Computed properties of Pb2BrI3 (P3m1)

The starting structure is that of PbI2 (P6_3mc), with 1/4 of the I replaced by Br in one ordered arrangement.

How was it computed?
We optimised the atoms and lattice with plane-wave PBE+D3(BJ) in VASP, keeping the symmetry. We then ran G0W0@PBE (ABINIT) on the result. For comparison we relaxed it with the machine-learned potential SevenNet-l3i5+D3(BJ).

Computing times, on virtual CPUs of a shared server
Method | k-points | One run
PBE+D3(BJ) (VASP) | 7×7×2 | not given
r2SCAN+D3(BJ) (GPAW) | 7×7×2 | 2.4 min on 4 CPUs
HSE06@PBE (GPAW) | 4×4×1 | 40 s on 2 CPUs
G0W0@PBE (ABINIT) | 3×3×1 | not given
SevenNet-l3i5+D3(BJ) | n/a | under 1 s on 1 CPU
One run is the wall time to compute the 6-atom cell from scratch, at fixed geometry with those k-points, plus any analysis of its bands, orbitals and charges, which differs between methods.

The G0W0@PBE gap is rough, as its k-mesh is coarse. Spin-orbit coupling is left out of the properties listed below, though the crystal holds I and Pb. The formation energy's elemental references include the Br2 molecule and the I2 molecule.

What does the calculation predict?
Band gap (eV): PBE+D3(BJ) gives 2.21, G0W0@PBE gives 3.15
Formation energy (eV/atom): PBE+D3(BJ) gives −0.979, SevenNet-l3i5+D3(BJ) gives −0.969
Volume per atom (Å³): PBE+D3(BJ) gives 40.26, SevenNet-l3i5+D3(BJ) gives 40.38
Bulk modulus (GPa): PBE+D3(BJ) gives 14, SevenNet-l3i5+D3(BJ) gives 13

In PBE+D3(BJ) the gap is direct; the valence edge is mainly I p; the conduction edge is mainly Pb p.

What is known of its stability?
At 0 K, PBE+D3(BJ) finds a vibration that is very soft or unstable, though local-orbital BLYP+D3 in the program SIESTA finds no imaginary vibration at the zone centre.

Where are the atoms?
{"space_group": "P3m1 (No. 156)", "abc_angstrom": [4.523, 4.523, 13.633], "angles": [90, 90, 120], "sites": [["Br", "1b", 0.3333, 0.6667, 0.6308], ["I", "1c", 0.6667, 0.3333, 0.1346], ["I", "1a", 0, 0, 0.8546], ["I", "1a", 0, 0, 0.3726], ["Pb", "1c", 0.6667, 0.3333, 0.5132], ["Pb", "1b", 0.3333, 0.6667, 0.9942]]}